Relaxed structures: Sc2In2GaN5

In Sc2In2GaN5, every Ga atom was replaced by B or Al. Each began in the structure of Sc2In2GaN5, and the atoms and the lattice relaxed within its symmetry.

Sc2In2BN5 (R3m), unstable to distortion according to a learned potential, relaxed in r2SCAN (VASP):
{"group": "R3m", "cell": {"a": 3.137, "c": 37.918}, "sites": [["B", "3a", 0, 0, 0.6027], ["In", "3a", 0, 0, 0.2063], ["In", "3a", 0, 0, 0.8], ["N", "3a", 0, 0, 0.0969], ["N", "3a", 0, 0, 0.2942], ["N", "3a", 0, 0, 0.5034], ["N", "3a", 0, 0, 0.6953], ["N", "3a", 0, 0, 0.9111], ["Sc", "3a", 0, 0, 0.3964], ["Sc", "3a", 0, 0, 0.9937]]}

Sc2In2AlN5 (R3m), relaxed in r2SCAN (VASP):
{"group": "R3m", "cell": {"a": 3.175, "c": 38.86}, "sites": [["Al", "3a", 0, 0, 0.3984], ["In", "3a", 0, 0, 0.2007], ["In", "3a", 0, 0, 0.7966], ["N", "3a", 0, 0, 0.0931], ["N", "3a", 0, 0, 0.3023], ["N", "3a", 0, 0, 0.4985], ["N", "3a", 0, 0, 0.7028], ["N", "3a", 0, 0, 0.9027], ["Sc", "3a", 0, 0, 0.0028], ["Sc", "3a", 0, 0, 0.6021]]}
